Relaxed structures: CoNiGeSi

A uniaxial stress strained CoNiGeSi along [001]. Positive strain is tensile. Indices refer to the conventional cell of the ordered crystal (Pmm2). On the tetragonal axes of the simpler crystal in which Si and Ge aren't told apart, [001] is of the type <001>. The atoms and the rest of the lattice relaxed, so that the only stress is the imposed one.

CoNiGeSi (Pmm2), relaxed in SCAN (GPAW):
{"group": "Pmm2", "cell": {"a": 2.931, "b": 3.37, "c": 4.745}, "sites": [["Co", "1a", 0, 0, 0.3404], ["Ge", "1d", 0.5, 0.5, 0.1639], ["Ni", "1d", 0.5, 0.5, 0.6657], ["Si", "1a", 0, 0, 0.8299]]}

CoNiGeSi (Pmm2), +0.8% uniaxial strain along [001], relaxed in PBEsol (VASP):
{"group": "Pmm2", "cell": {"a": 2.962, "b": 3.341, "c": 4.792}, "sites": [["Co", "1a", 0, 0, 0.3424], ["Ge", "1d", 0.5, 0.5, 0.1626], ["Ni", "1d", 0.5, 0.5, 0.6633], ["Si", "1a", 0, 0, 0.8317]]}

CoNiGeSi (Pmm2), +1.6% uniaxial strain along [001], relaxed in PBEsol (VASP):
{"group": "Pmm2", "cell": {"a": 2.951, "b": 3.337, "c": 4.83}, "sites": [["Co", "1a", 0, 0, 0.3422], ["Ge", "1d", 0.5, 0.5, 0.1629], ["Ni", "1d", 0.5, 0.5, 0.664], ["Si", "1a", 0, 0, 0.831]]}

CoNiGeSi (Pmm2), +2.4% uniaxial strain along [001], relaxed in PBEsol (VASP):
{"group": "Pmm2", "cell": {"a": 2.94, "b": 3.331, "c": 4.868}, "sites": [["Co", "1a", 0, 0, 0.3421], ["Ge", "1d", 0.5, 0.5, 0.163], ["Ni", "1d", 0.5, 0.5, 0.6646], ["Si", "1a", 0, 0, 0.8303]]}

CoNiGeSi (Pmm2), +2.4% uniaxial strain along [001], relaxed in SCAN (GPAW):
{"group": "Pmm2", "cell": {"a": 2.907, "b": 3.343, "c": 4.859}, "sites": [["Co", "1a", 0, 0, 0.3402], ["Ge", "1d", 0.5, 0.5, 0.1641], ["Ni", "1d", 0.5, 0.5, 0.6675], ["Si", "1a", 0, 0, 0.8282]]}

CoNiGeSi (Pmm2), +2.4% uniaxial strain along [001], other dimensions held, relaxed in PBEsol (VASP):
{"group": "Pmm2", "cell": {"a": 2.974, "b": 3.344, "c": 4.868}, "sites": [["Co", "1a", 0, 0, 0.3414], ["Ge", "1d", 0.5, 0.5, 0.1635], ["Ni", "1d", 0.5, 0.5, 0.6649], ["Si", "1a", 0, 0, 0.8301]]}
